Relaxed structures: V3Au

In V3Au, one V atom in 24 was replaced by Cr, Fe or Hf. All runs used one cell of 32 atoms, in which the atoms and the lattice relaxed.

V3Au (Pm-3n), relaxed in HSEsol:
{"group": "Pm-3n", "cell": {"a": 4.785}, "sites": [["Au", "2a", 0, 0, 0], ["V", "6d", 0, 0.25, 0.5]]}

Cr substituting for V in V3Au (Pm-3n), 1 in 24, spin-polarized, relaxed in PBEsol:
{"group": "I-4m2", "cell": {"a": 9.608, "c": 9.607}, "sites": [["Au", "8i", 0, 0.2493, 0.8745], ["Au", "8i", 0, 0.2499, 0.3753], ["Cr", "2d", 0, 0.5, 0.75], ["V", "2a", 0, 0, 0], ["V", "2b", 0, 0, 0.5], ["V", "2c", 0, 0.5, 0.25], ["V", "4e", 0, 0, 0.2509], ["V", "4f", 0, 0.5, 0.5047], ["V", "16j", 0.1247, 0.2507, 0.1253], ["V", "16j", 0.1254, 0.251, 0.6253]]}

Fe substituting for V in V3Au (Pm-3n), 1 in 24, spin-polarized, relaxed in PBEsol:
{"group": "I-4m2", "cell": {"a": 9.591, "c": 9.61}, "sites": [["Au", "8i", 0, 0.2483, 0.3753], ["Au", "8i", 0, 0.2492, 0.8753], ["Fe", "2d", 0, 0.5, 0.75], ["V", "2a", 0, 0, 0], ["V", "2b", 0, 0, 0.5], ["V", "2c", 0, 0.5, 0.25], ["V", "4e", 0, 0, 0.2502], ["V", "4f", 0, 0.5, 0.0004], ["V", "16j", 0.1242, 0.2525, 0.6267], ["V", "16j", 0.1257, 0.2518, 0.1258]]}

Fe substituting for V in V3Au (Pm-3n), 1 in 24, spin-polarized, relaxed in r2SCAN (doubtful):
{"group": "I-4m2", "cell": {"a": 9.686, "c": 9.731}, "sites": [["Au", "8i", 0, 0.2493, 0.3765], ["Au", "8i", 0, 0.2522, 0.8751], ["Fe", "2d", 0, 0.5, 0.75], ["V", "2a", 0, 0, 0], ["V", "2b", 0, 0, 0.5], ["V", "2c", 0, 0.5, 0.25], ["V", "4e", 0, 0, 0.2511], ["V", "4f", 0, 0.5, 0.0048], ["V", "16j", 0.1241, 0.2506, 0.6267], ["V", "16j", 0.1262, 0.251, 0.1259]]}

Hf substituting for V in V3Au (Pm-3n), 1 in 24, spin-polarized, relaxed in PBEsol:
{"group": "I-4m2", "cell": {"a": 9.665, "c": 9.693}, "sites": [["Au", "8i", 0, 0.2476, 0.8758], ["Au", "8i", 0, 0.2492, 0.3717], ["Hf", "2d", 0, 0.5, 0.75], ["V", "2a", 0, 0, 0], ["V", "2b", 0, 0, 0.5], ["V", "2c", 0, 0.5, 0.25], ["V", "4e", 0, 0, 0.2468], ["V", "4f", 0, 0.5, 0.0176], ["V", "16j", 0.1246, 0.25, 0.1232], ["V", "16j", 0.1255, 0.2463, 0.621]]}

Hf substituting for V in V3Au (Pm-3n), 1 in 24, spin-polarized, relaxed in r2SCAN (doubtful):
{"group": "I-4m2", "cell": {"a": 9.782, "c": 9.825}, "sites": [["Au", "8i", 0, 0.2473, 0.8756], ["Au", "8i", 0, 0.2516, 0.3712], ["Hf", "2d", 0, 0.5, 0.75], ["V", "2a", 0, 0, 0], ["V", "2b", 0, 0, 0.5], ["V", "2c", 0, 0.5, 0.25], ["V", "4e", 0, 0, 0.2477], ["V", "4f", 0, 0.5, 0.0145], ["V", "16j", 0.1226, 0.2497, 0.1233], ["V", "16j", 0.1279, 0.2462, 0.6206]]}
